Relaxed structures: MgLa2SiO6

In MgLa2SiO6, every La atom was replaced by Sc, Y or Lu. Each began in the structure of MgLa2SiO6, and the atoms and the lattice relaxed within its symmetry.

MgSc2SiO6 (I4/m), unstable to distortion according to a learned potential, relaxed in PBEsol (VASP):
{"group": "I4/m", "cell": {"a": 5.128, "c": 7.186}, "sites": [["Mg", "2b", 0, 0, 0.5], ["O", "4e", 0, 0, 0.2379], ["O", "8h", 0.1543, 0.3132, 0], ["Sc", "4d", 0, 0.5, 0.25], ["Si", "2a", 0, 0, 0]]}

MgSc2SiO6 (I4/m), unstable to distortion according to a learned potential, relaxed in r2SCAN (VASP):
{"group": "I4/m", "cell": {"a": 5.131, "c": 7.191}, "sites": [["Mg", "2b", 0, 0, 0.5], ["O", "4e", 0, 0, 0.2376], ["O", "8h", 0.1559, 0.3114, 0], ["Sc", "4d", 0, 0.5, 0.25], ["Si", "2a", 0, 0, 0]]}

MgY2SiO6 (I4/m), unstable to distortion according to a learned potential, relaxed in PBEsol (VASP):
{"group": "I4/m", "cell": {"a": 5.21, "c": 7.446}, "sites": [["Mg", "2b", 0, 0, 0.5], ["O", "4e", 0, 0, 0.2367], ["O", "8h", 0.172, 0.2971, 0], ["Si", "2a", 0, 0, 0], ["Y", "4d", 0, 0.5, 0.25]]}

MgLu2SiO6 (I4/m), unstable to distortion according to a learned potential, relaxed in PBEsol (VASP):
{"group": "I4/m", "cell": {"a": 5.182, "c": 7.391}, "sites": [["Lu", "4d", 0, 0.5, 0.25], ["Mg", "2b", 0, 0, 0.5], ["O", "4e", 0, 0, 0.2371], ["O", "8h", 0.1671, 0.3017, 0], ["Si", "2a", 0, 0, 0]]}

MgY2SiO6 (I4/m), held on the lattice of MgLa2SiO6, relaxed in HSE06 (VASP):
{"group": "I4/m", "cell": {"a": 5.359, "c": 7.635}, "sites": [["Mg", "2b", 0, 0, 0.5], ["O", "4e", 0, 0, 0.2346], ["O", "8h", 0.1656, 0.2965, 0], ["Si", "2a", 0, 0, 0], ["Y", "4d", 0, 0.5, 0.25]]}

MgY2SiO6 (I4/m), held on the lattice of MgLa2SiO6, relaxed in PBEsol (VASP):
{"group": "I4/m", "cell": {"a": 5.35, "c": 7.633}, "sites": [["Mg", "2b", 0, 0, 0.5], ["O", "4e", 0, 0, 0.2352], ["O", "8h", 0.1661, 0.298, 0], ["Si", "2a", 0, 0, 0], ["Y", "4d", 0, 0.5, 0.25]]}
